Relaxed structures: ScN

A uniaxial stress strained ScN along [110]. Positive strain is tensile. The atoms and the rest of the lattice relaxed, so that the only stress is the imposed one.

ScN (Fm-3m), -1.2% uniaxial strain along [110], relaxed in PBEsol (ABINIT):
{"group": "Immm", "cell": {"a": 3.12, "b": 3.164, "c": 4.477}, "sites": [["N", "2c", 0, 0, 0.5], ["Sc", "2a", 0, 0, 0]]}

ScN (Fm-3m), -2.4% uniaxial strain along [110], relaxed in PBEsol (ABINIT):
{"group": "Immm", "cell": {"a": 3.082, "b": 3.172, "c": 4.487}, "sites": [["N", "2c", 0, 0, 0.5], ["Sc", "2a", 0, 0, 0]]}

ScN (Fm-3m), -3.6% uniaxial strain along [110], relaxed in PBEsol (ABINIT):
{"group": "Immm", "cell": {"a": 3.044, "b": 3.18, "c": 4.496}, "sites": [["N", "2c", 0, 0, 0.5], ["Sc", "2a", 0, 0, 0]]}

ScN (Fm-3m), -3.6% uniaxial strain along [110], other dimensions held, relaxed in PBEsol (ABINIT):
{"group": "Immm", "cell": {"a": 3.044, "b": 3.158, "c": 4.466}, "sites": [["N", "2c", 0, 0, 0.5], ["Sc", "2a", 0, 0, 0]]}
